Trigonal Rb3BrI2 from first principles

Rb3BrI2 was derived from K3BrI2 (P-3m1) by replacing K by Rb.

GPAW relaxed the cell in PBE, with GPAW's PBE PAW data sets, plane waves to 500 eV, Gaussian smearing of 0.02 eV. A copy was also relaxed with the machine-learned potential MACE-MPA-0.

Computing times, on virtual CPUs of a shared server
Method | k-points | One run
PBE (GPAW) | 6×6×2 | 75 s on 2 CPUs
MACE-MPA-0 | n/a | under 1 s on 1 CPU
One run is the wall time to compute the 6-atom cell from scratch, at fixed geometry with those k-points, plus any analysis of its bands, orbitals and charges, which differs between methods.

Spin-orbit coupling is left out of the properties listed below, though the crystal holds I. The formation energy's elemental references include the Br2 molecule and the I2 molecule.

Trigonal, P-3m1 (No. 164), with a = 5.178 Å, c = 12.731 Å
Rb 1b (0, 0, 1/2), 2d (1/3, 2/3, 0.1525)
Br 1a (0, 0, 0)
I 2d (2/3, 1/3, 0.3261)

Property | PBE | MACE-MPA-0
Band gap (eV) | 3.73 | n/a
Formation energy (eV/atom) | −1.700 | −1.720
Volume per atom (Å³) | 49.26 | 48.47
Bulk modulus (GPa) | 10 | 10
Harmonic-mean electron mass (m_e) | 0.364 | n/a
Harmonic-mean hole mass (m_e) | 1.52 | n/a
Shear modulus (GPa) | 5 | 5
Debye temperature from elasticity (K) | 114 | 110
Highest TO phonon at Γ (cm⁻¹) | 93 | 100

In PBE the gap is direct; the valence edge is mainly I p; the conduction edge is mainly Rb s and I s.

At 0 K, PBE finds no imaginary vibration at the zone centre.